Trigonal PbZnS2 from first principles

This crystal was built from PbCdSe2 (P3m1; itself made from CdS by substitution) by replacing Se by S, then replacing Cd by Zn.

Structure relaxed by PBEsol in the program GPAW. Also run on that structure: the hybrid HSE06 (VASP). Relaxed separately: PBE+U (VASP; U = 7.5 eV on Zn d) and the machine-learned potential PET-OMat-S.

Computing times, on virtual CPUs of a shared server
Method | k-points | One run
PBEsol (GPAW) | 8×8×4 | 38 s on 2 CPUs
PBE+U (VASP) | 8×8×4 | not given
mBJ (VASP) | 8×8×4 | not given
HSE06 (VASP) | 5×5×2 | not given
PET-OMat-S | n/a | under 1 s on 1 CPU
One run is the wall time to compute the 4-atom cell from scratch, at fixed geometry with those k-points, plus any analysis of its bands, orbitals and charges, which differs between methods.

A machine-learned potential finds that this structure, once disturbed, distorts and gains at least 47 meV per atom. The HSE06 k-mesh misses a band edge, which was reached by a step of 0.25 eV along the PBEsol bands. Spin-orbit coupling is left out of the properties listed below, though the crystal holds Pb. The formation energy's elemental references include the S8 molecule. In PBEsol, the valence edge lies off the points of symmetry and was only roughly located, which at times puts the hole mass 10% or more off.

Property | Method and value
Band gap (eV) | PBEsol gives 0.65, HSE06 gives 1.33, PBE+U gives 0.97
Formation energy (eV/atom) | PBEsol gives −0.512, PET-OMat-S gives −0.532
Volume per atom (Å³) | PBEsol gives 25.39, PBE+U gives 26.41, PET-OMat-S gives 27.06
Harmonic-mean electron mass (m_e) | PBEsol gives 0.411, PBE+U gives 0.468
Harmonic-mean hole mass (m_e) | PBEsol gives 0.55, PBE+U gives 0.62
Highest TO phonon at Γ (cm⁻¹) | PET-OMat-S gives 293

In PBEsol the gap is indirect; the valence edge is mainly S p; the conduction edge is mainly Pb p and S p.

At 0 K, local-orbital LDA in the program SIESTA finds it unstable against strain.

Trigonal, P3m1 (No. 156), with a = 3.870 Å, c = 7.832 Å
S 1b (1/3, 2/3, 0.927), 1a (0, 0, 0.315)
Zn 1a (0, 0, 0.004)
Pb 1b (1/3, 2/3, 0.508)

Zn has 4 S at 2.31 to 2.43 Å; Pb has 3 S at 2.70 Å.